Computed properties of Mo2WPd3AlGe2 (Pm)

Mo2WPd3AlGe2 was modelled from Ti2WCo3Ge3 (Amm2; itself made from TiCoGe by substitution) by replacing 33.3% of the Ge by Al in an ordered pattern, then replacing Ti by Mo, then replacing Co by Pd.

Our DFT code relaxed the cell in r2SCAN, with our DFT code's soft PAW datasets, plane waves to 500 eV, Gaussian smearing of 0.1 eV. That geometry also served for the hybrid HSE06 (our DFT code). A copy was also relaxed with PBEsol (our DFT code) and the machine-learned potential SevenNet-0.

Computing times, on virtual CPUs of a shared Intel Xeon server
Method | k-points | One run
r2SCAN (our DFT code) | 9×6×6 | 3.1 min on 2 CPUs
r2SCAN (GPAW) | 9×6×6 | not given
PBEsol (our DFT code) | 9×6×6 | 3.3 min on 1 CPU
r2SCAN+rVV10 (our DFT code) | 9×6×6 | 3.9 min on 1 CPU
HSE06 (our DFT code) | 9×6×6 | 3.4 min on 8 CPUs
SevenNet-0 | n/a | under 1 s on 1 CPU
One run is the wall time to compute the 9-atom cell from scratch, at fixed geometry with those k-points, plus any analysis of its bands, orbitals and charges, which differs between methods.

HSE06 tends to make a metal's bands too wide and its moments too large, so a GGA is often nearer to measurement. The density of states is a broadened average over interpolated bands, and can be 20% or more from the value at the Fermi level itself.

The crystal is monoclinic (Pm). Its primitive cell in extended XYZ format, in Å:
9
Lattice="3.8414 0 0 0 5.529 3.1927 0 -5.5319 3.1971" pbc="T T T"
Mo 1.921 3.226 1.925
Mo 1.921 2.235 5.015
Pd 0 -4.106 3.989
Pd 0 -0.038 4.741
Pd 0 -1.389 0.862
Al 0 -1.858 3.198
Ge 0 1.858 3.195
Ge 1.921 -0.005 6.388
W 1.921 0.063 2.637

Property | Method and value
Formation energy (eV/atom) | r2SCAN gives −0.042, PBEsol gives −0.105, SevenNet-0 gives −0.188
Volume per atom (Å³) | r2SCAN gives 15.08, PBEsol gives 14.87, SevenNet-0 gives 15.50
Bulk modulus (GPa) | SevenNet-0 gives 159
Density of states at E_F (states/eV per atom) | r2SCAN gives 0.71, HSE06 gives 0.48, PBEsol gives 0.78

It has no band gap in r2SCAN, and the states at the Fermi level are mainly Mo d and W d. It has none in HSE06 either.

At 0 K, SevenNet-0 finds it unstable, with imaginary vibration in a supercell of 72 atoms (down to 65i cm⁻¹).